Relaxed structures: CuMnSeTe

One point defect at a time was put into CuMnSeTe: Mn vacancy; Mn-on-Cu antisite; Se interstitial. The perfect cell has 32 atoms. Its lattice was held, and the atoms relaxed.

CuMnSeTe (Cm), spin-polarized, relaxed in PBEsol:
{"group": "Cm", "cell": {"a": 6.965, "b": 4.074, "c": 7.036, "beta": 109.51}, "sites": [["Cu", "2a", 0.4963, 0.5, 0.9954], ["Mn", "2a", 0.0097, 0.5, 0.5306], ["Se", "2a", 0.3804, 0.5, 0.6377], ["Te", "2a", 0.3798, 0, 0.1349]]}

CuMnSeTe (Cm), spin-polarized, relaxed in r2SCAN:
{"group": "Cm", "cell": {"a": 7.059, "b": 4.124, "c": 7.226, "beta": 108.31}, "sites": [["Cu", "2a", 0.499, 0.5, 0.996], ["Mn", "2a", 0.0076, 0.5, 0.5266], ["Se", "2a", 0.3815, 0.5, 0.6455], ["Te", "2a", 0.3781, 0, 0.1306]]}

A neutral Mn vacancy in CuMnSeTe (Cm), 32-atom cell, spin-polarized, relaxed in PBEsol:
31
Lattice="4.0736 -7.0557 0 1.9721 5.8424 -6.6216 8.0545 4.6503 6.6521" pbc="T T T"
Te 6.02 1.148 -5.762
Te 4.004 4.639 -5.762
Mn 5.938 1.135 -3.097
Mn 10.037 1.091 -3.07
Mn 3.952 4.575 -3.097
Mn 8.073 4.661 -3.147
Mn 2.153 1.243 -2.994
Se 5.91 -3.482 -2.552
Se 4.013 -0.197 -2.552
Se 7.995 -0.088 -2.408
Se 6.049 3.492 -2.371
Se 10.056 3.44 -2.293
Se 8.007 6.989 -2.293
Cu 6.1 -3.585 -0.205
Cu 4.02 0.02 -0.205
Cu 8.08 -0.039 -0.023
Cu 6.058 3.497 0.015
Cu 10.16 3.439 0.096
Cu 8.058 7.08 0.096
Te 6.003 -1.238 0.814
Te 3.998 2.308 0.892
Te 10.087 -1.212 0.979
Te 8.068 2.286 0.979
Te 10.083 5.822 1.005
Te 12.128 2.298 1.172
Mn 10.082 -1.184 3.625
Mn 8.089 2.267 3.625
Se 10.181 1.174 4.138
Se 8.091 4.672 4.231
Cu 10.075 1.113 6.485
Cu 8.013 4.626 6.615

A neutral Mn vacancy in CuMnSeTe (Cm), 32-atom cell, spin-polarized, relaxed in r2SCAN:
31
Lattice="4.1243 -7.1435 0 2.049 5.9453 -6.8889 8.1143 4.6848 6.8031" pbc="T T T"
Te 6.151 1.181 -6.018
Te 4.098 4.737 -6.018
Mn 6.068 1.144 -3.262
Mn 10.225 1.141 -3.315
Mn 4.025 4.683 -3.262
Mn 8.186 4.726 -3.311
Mn 2.147 1.24 -3.174
Se 6.051 -3.546 -2.548
Se 4.079 -0.13 -2.548
Se 8.166 -0.048 -2.498
Se 6.129 3.539 -2.474
Se 10.222 3.509 -2.454
Se 8.15 7.098 -2.454
Cu 6.154 -3.603 -0.189
Cu 4.081 -0.013 -0.189
Cu 8.173 -0.044 -0.089
Cu 6.13 3.539 -0.067
Cu 14.243 3.461 -0.112
Cu 10.262 3.481 -0.042
Cu 8.146 7.147 -0.042
Te 6.104 -1.238 0.83
Te 4.053 2.34 0.827
Te 10.216 -1.231 0.885
Te 8.166 2.319 0.885
Te 10.195 5.886 0.862
Te 12.266 2.319 0.993
Mn 10.208 -1.191 3.626
Mn 8.197 2.292 3.626
Se 10.267 1.166 4.333
Se 8.14 4.7 4.374
Cu 10.163 1.105 6.687

A neutral Mn-on-Cu antisite in CuMnSeTe (Cm), 32-atom cell, spin-polarized, relaxed in PBEsol:
32
Lattice="4.0736 -7.0557 0 1.9721 5.8424 -6.6216 8.0545 4.6503 6.6521" pbc="T T T"
Te 6.019 1.11 -5.717
Te 3.971 4.658 -5.717
Mn 4.113 -2.329 -3.13
Mn 6.047 1.135 -3.071
Mn 10.075 1.113 -3.091
Mn 2.044 1.18 -3.103
Mn 8.039 4.641 -3.076
Mn 4.006 4.67 -3.071
Se 6.067 -3.553 -2.364
Se 4.03 -0.025 -2.364
Se 8.074 -0.043 -2.362
Se 10.043 3.442 -2.367
Se 6.029 3.481 -2.379
Se 8.002 6.976 -2.367
Cu 6.074 -3.537 0.006
Cu 4.048 -0.027 0.006
Cu 8.084 -0.036 0.009
Cu 10.068 3.45 0.002
Cu 6.036 3.485 -0.015
Cu 8.021 6.994 0.002
Te 6.06 -1.205 0.927
Te 10.076 -1.248 0.929
Te 4.008 2.314 0.917
Te 8.031 2.294 0.929
Te 12.081 2.271 0.916
Te 10.031 5.792 0.924
Mn 10.092 -1.261 3.555
Mn 8.028 2.315 3.555
Se 10.104 1.13 4.072
Se 8.077 4.663 4.211
Mn 10.099 1.127 6.481
Cu 8.047 4.646 6.575

A neutral Mn-on-Cu antisite in CuMnSeTe (Cm), 32-atom cell, spin-polarized, relaxed in r2SCAN:
32
Lattice="4.1243 -7.1435 0 2.049 5.9453 -6.8889 8.1143 4.6848 6.8031" pbc="T T T"
Te 6.231 1.133 -5.957
Te 4.097 4.83 -5.957
Mn 4.17 -2.355 -3.284
Mn 10.252 1.156 -3.311
Mn 8.182 4.724 -3.303
Mn 2.067 1.193 -3.225
Mn 6.16 1.165 -3.245
Mn 4.089 4.752 -3.245
Se 8.216 -0.019 -2.462
Se 6.138 3.544 -2.489
Se 10.209 3.513 -2.489
Se 8.147 7.085 -2.489
Se 6.169 -3.58 -2.441
Se 4.108 -0.011 -2.441
Cu 8.156 -0.054 -0.068
Cu 6.138 3.544 -0.1
Cu 10.181 3.475 -0.093
Cu 8.1 7.079 -0.093
Cu 6.179 -3.589 -0.041
Cu 4.105 0.002 -0.041
Te 10.183 -1.256 0.838
Te 8.128 2.303 0.838
Te 12.222 2.294 0.816
Te 6.125 -1.226 0.872
Te 4.109 2.372 0.866
Te 10.075 5.817 0.877
Mn 10.203 -1.286 3.547
Mn 8.112 2.335 3.547
Se 10.198 1.126 4.244
Se 8.127 4.692 4.363
Mn 10.155 1.101 6.726
Cu 8.082 4.666 6.757

A neutral Se interstitial in CuMnSeTe (Cm), 32-atom cell, spin-polarized, relaxed in PBEsol:
33
Lattice="4.0736 -7.0557 0 1.9721 5.8424 -6.6216 8.0545 4.6503 6.6521" pbc="T T T"
Te 5.964 1.187 -5.748
Te 3.981 4.768 -5.705
Se 2.047 2.794 -3.374
Mn 4.569 -2.394 -3.147
Mn 6.039 1.241 -3.144
Mn 9.967 1.202 -3.108
Mn 3.567 4.68 -3.116
Mn 7.894 4.527 -3.044
Se 4.044 -0.099 -2.546
Se 7.899 6.944 -2.463
Se 7.989 -0.062 -2.366
Se 5.744 3.575 -2.39
Se 10.075 3.564 -2.356
Se 6.063 -2.872 -1.305
Cu 2.107 -3.347 -0.179
Cu 0.082 0.114 -0.183
Cu 3.97 0.084 -0.156
Cu 8.006 7.082 -0.096
Cu 8.118 0.057 0.017
Cu 10.103 3.51 0.003
Cu 6.033 3.596 -0.028
Te 10.092 5.947 0.756
Te 10.104 -1.146 0.934
Te 4.016 2.381 0.916
Te 12.18 2.366 0.902
Te 6.003 -0.988 0.966
Te 8.038 2.397 0.961
Cu 6.035 -3.44 1.807
Mn 10.088 3.834 2.612
Mn 10.206 -1.147 3.556
Mn 8.037 2.212 3.604
Se 10.316 1.297 4.092
Se 8.18 4.606 4.102
